Crystal record: Sr2NiTaO6 (Fm-3m)

The starting structure is that of Ba2NiMoO6 (Fm-3m), with Ba replaced by Sr, and Mo replaced by Ta.

Method
VASP relaxed the atoms and the lattice in PBE+U, with PBE PAW potentials (O, Ni_pv, Sr_sv, Ta_pv), a 520 eV cutoff, Gaussian smearing of 0.05 eV, U = 6.2 eV on Ni d and 5×5×5 k-points along the computed cell's own vectors. r2SCAN was run once at that geometry, with no U, from the same starting spins. The spins are collinear and spin–orbit coupling is left out, so no moment has an orbital part. An atom's moment is the part within a sphere round it, so the atoms' moments needn't add up to the cell's. In a test, such moments on V to Ni lay typically 0.2 to 0.4 μB from measured ordered moments. In a test, a search of spin orders like the one below ended with antiparallel spins for three in four known antiferromagnets, and with parallel ones for seven in eight ferromagnets.

Computing times, on virtual CPUs of a shared Intel Xeon server
Method | k-points | Work | Runs | Total CPU time
PBE+U (VASP) | 5×5×5 | 1 cell of 10 atoms, relaxed | 14 | 3.9 h
r2SCAN (VASP) | 5×5×5 | 1 cell of 10 atoms, fixed geometry | 1 | 3.6 min
A total includes any relaxation, mostly from another method's geometry, and further runs for band edges, spin states, other properties or references, whose cells and meshes can differ.

In a metal, r2SCAN tends to overstate moments. The PBE+U formation energy is against the pure elements, each relaxed by the same method but with no U on Ni. It includes the fitted corrections of Wang et al. (2021) that the Materials Project uses: −0.687 eV for each O and −2.541 eV for each Ni. In a test on known compounds, such values lay typically 0.05 eV per atom from measured enthalpies, and over 0.18 in one case of ten. It doesn't show whether the crystal is stable against other compounds.

Structure
The crystal is cubic (Fm-3m). Its 10-atom cell in JSON:
{"lattice_angstrom": [[0.0, 3.987, 3.987], [3.987, 0.0, 3.987], [3.987, 3.987, 0.0]], "species": ["O", "O", "O", "O", "O", "O", "Ni", "Sr", "Sr", "Ta"], "fractional": [[0.2514, 0.7486, 0.2514], [0.7486, 0.7486, 0.2514], [0.2514, 0.7486, 0.7486], [0.7486, 0.2514, 0.7486], [0.2514, 0.2514, 0.7486], [0.7486, 0.2514, 0.2514], [0.0, 0.0, 0.0], [0.25, 0.25, 0.25], [0.75, 0.75, 0.75], [0.5, 0.5, 0.5]]}

Spin moments in μB, in the same order of atoms:
PBE+U: −0.08 −0.08 −0.08 −0.08 −0.08 −0.08 1.56 0.00 0.00 0.05
r2SCAN: −0.02 −0.02 −0.02 −0.02 −0.02 −0.02 1.11 0.00 0.00 0.06

Results
Net spin moment of the 10-atom cell: PBE+U gives 1.03 μB, r2SCAN gives 1.00 μB
Formation energy: PBE+U gives −2.826 eV/atom
Volume: PBE+U gives 12.68 Å³ per atom

In PBE+U the state given has parallel spins, and no gap or one of under 0.1 eV. Its spins started with sizes of 1 μB on Ni. The crystal was first relaxed from a start with parallel spins, and two other patterns of signs were then tried at that geometry. The first state is the one given. The nearest other had antiparallel spins that cancel, and lay 5 meV per atom of Ni above it. So small a difference leaves the true order open. The relaxation kept the symmetry of the atoms and their starting spins. Any distortions of under 0.02 Å were then averaged out.